Y4PdNi (C2/c)

The starting structure is a calculated one from the Alexandria database (agm003738864).

r2SCAN: meta-GGA DFT (our DFT code), gave the structure
HSE06: hybrid DFT (our DFT code), at the r2SCAN geometry
PBEsol: plane-wave DFT (our DFT code), relaxed for itself
PET-OMat-S: machine-learned potential, relaxed for itself

Computing times, on virtual CPUs of a shared AMD EPYC server
Method | k-points | One run
r2SCAN (our DFT code) | 5×5×7 | 87 s on 2 CPUs
r2SCAN (VASP) | 5×5×7 | not given
PBEsol (our DFT code) | 5×5×7 | 94 s on 1 CPU
r2SCAN+rVV10 (our DFT code) | 5×5×7 | 57 s on 2 CPUs
HSE06 (our DFT code) | 5×5×7 | 64 s on 12 CPUs
PET-OMat-S | n/a | under 1 s on 1 CPU
One run is the wall time to compute the 12-atom cell from scratch, at fixed geometry with those k-points, plus any analysis of its bands, orbitals and charges, which differs between methods.

The properties listed below are for a state with no moment on Ni. HSE06 tends to make a metal's bands too wide and its moments too large, so a GGA is often nearer to measurement. The density of states is a broadened average over interpolated bands, and can be 20% or more from the value at the Fermi level itself.

data_Y4PdNi
_symmetry_space_group_name_H-M 'C2/c'
_symmetry_Int_Tables_number 15
_cell_length_a 8.894
_cell_length_b 13.348
_cell_length_c 6.31
_cell_angle_alpha 90
_cell_angle_beta 125.01
_cell_angle_gamma 90
loop_
_atom_site_label
_atom_site_fract_x
_atom_site_fract_y
_atom_site_fract_z
Ni1 0 0.0021 0.25
Y1 0.1282 0.1807 0.6037
Y2 0.2899 0.0612 0.219
Pd1 0 0.3648 0.25

Property | r2SCAN | HSE06 | PBEsol | PET-OMat-S
Formation energy (eV/atom) | −0.397 | n/a | −0.383 | −0.413
Volume per atom (Å³) | 25.56 | n/a | 24.48 | 25.51
Density of states within 0.4 eV of E_F (states/eV per atom) | 1.10 | 0.90 | 1.19 | n/a
Highest phonon at Γ (cm⁻¹) | n/a | n/a | 180 | 172

It has no band gap in r2SCAN. It has none in HSE06 either.

At 0 K, PBEsol finds almost no stiffness against one strain.